Relaxed structures: In5GaAs6

Films of In5GaAs6 with (010) faces were cut to different thicknesses. Each has the bulk's composition, and bare surfaces. Indices refer to the conventional cell of the ordered crystal (Cm). On the cubic axes of the simpler crystal in which In and Ga aren't told apart, (010) is of the type {110}. The in-plane lattice was held at the bulk's, and all atoms relaxed.

The (010) surface of In5GaAs6 (Cm), 6.5 Å film, relaxed in PBE (VASP):
12
Lattice="7.4908 0 0 -2.4935 7.0616 0 0 0 17.3504" pbc="T T F"
As 3.71 2.674 6.213
As -1.343 6.248 6.399
In 3.581 0.133 6.911
In 6.064 3.641 6.911
As 0.182 2.4 8.675
In 2.732 3.365 8.675
As 2.794 6.091 8.675
Ga -2.247 6.887 8.675
In 3.581 0.133 10.44
In 6.064 3.641 10.44
As -1.343 6.248 10.952
As 3.71 2.674 11.137

The (010) surface of In5GaAs6 (Cm), 13.0 Å film, relaxed in PBE (VASP):
24
Lattice="7.4908 0 0 -2.4935 7.0616 0 0 0 23.8269" pbc="T T F"
As 3.675 2.702 6.162
As -1.376 6.271 6.418
In 3.5 0.213 7.015
In 5.96 3.693 7.033
In 2.586 3.466 8.506
Ga -2.385 6.988 8.589
As 0.095 2.46 8.723
As 2.714 6.15 8.694
As -1.221 6.165 10.689
As 3.795 2.608 10.765
In -1.17 3.477 10.896
In 1.33 7.003 10.858
In -2.417 7.008 12.931
In 2.577 3.472 12.969
As 0.026 2.635 13.138
As 2.549 6.139 13.062
As 3.961 2.619 15.132
As -1.151 5.991 15.104
Ga -1.139 3.457 15.237
In 1.339 6.997 15.321
In 7.207 0.162 16.794
In 2.253 3.744 16.812
As -0.129 2.74 17.409
As 2.428 6.233 17.664

The (010) surface of In5GaAs6 (Cm), 19.4 Å film, relaxed in PBE (VASP):
36
Lattice="7.4908 0 0 -2.4935 7.0616 0 0 0 30.3033" pbc="T T F"
As 3.649 2.727 6.16
As -1.404 6.288 6.423
In 3.474 0.234 6.995
In 5.937 3.709 7.032
In 2.565 3.482 8.512
Ga -2.406 7.003 8.602
As 0.073 2.476 8.722
As 2.692 6.166 8.662
As -1.253 6.187 10.71
As 3.766 2.63 10.776
In 1.296 7.026 10.803
In -1.198 3.498 10.887
In 2.557 3.49 13
As 2.536 6.145 12.98
In -2.441 7.021 12.976
As 0.015 2.644 13.121
As 3.921 2.649 15.152
Ga -1.193 3.497 15.152
As -1.203 6.024 15.152
In 1.287 7.031 15.152
As 0.015 2.644 17.183
In 2.557 3.49 17.304
As 2.536 6.145 17.323
In -2.441 7.021 17.327
In -1.198 3.498 19.417
As 3.766 2.63 19.527
In 1.296 7.026 19.501
As -1.253 6.187 19.593
As 0.073 2.476 21.581
As 2.692 6.166 21.641
Ga -2.406 7.003 21.702
In 2.565 3.482 21.792
In 3.474 0.234 23.309
In 5.937 3.709 23.272
As -1.404 6.288 23.88
As 3.649 2.727 24.144
